Relaxed structures: CdAs2O6

Hydrostatic pressure was applied to CdAs2O6. The atoms and the lattice relaxed at each pressure.

CdAs2O6 (P-31m), relaxed in PBEsol (Quantum ESPRESSO):
{"group": "P-31m", "cell": {"a": 4.898, "c": 4.889}, "sites": [["As", "2d", "1/3", "2/3", 0.5], ["Cd", "1a", 0, 0, 0], ["O", "6k", 0, 0.3752, 0.7131]]}

CdAs2O6 (P-31m), at 1.5 GPa, relaxed in PBEsol (Quantum ESPRESSO):
{"group": "P-31m", "cell": {"a": 4.889, "c": 4.855}, "sites": [["As", "2d", "1/3", "2/3", 0.5], ["Cd", "1a", 0, 0, 0], ["O", "6k", 0, 0.3752, 0.7143]]}

CdAs2O6 (P-31m), at 3 GPa, relaxed in PBEsol (Quantum ESPRESSO):
{"group": "P-31m", "cell": {"a": 4.879, "c": 4.823}, "sites": [["As", "2d", "1/3", "2/3", 0.5], ["Cd", "1a", 0, 0, 0], ["O", "6k", 0, 0.3753, 0.7156]]}

CdAs2O6 (P-31m), at 6 GPa, relaxed in PBEsol (Quantum ESPRESSO):
{"group": "P-31m", "cell": {"a": 4.862, "c": 4.763}, "sites": [["As", "2d", "1/3", "2/3", 0.5], ["Cd", "1a", 0, 0, 0], ["O", "6k", 0, 0.3754, 0.7179]]}
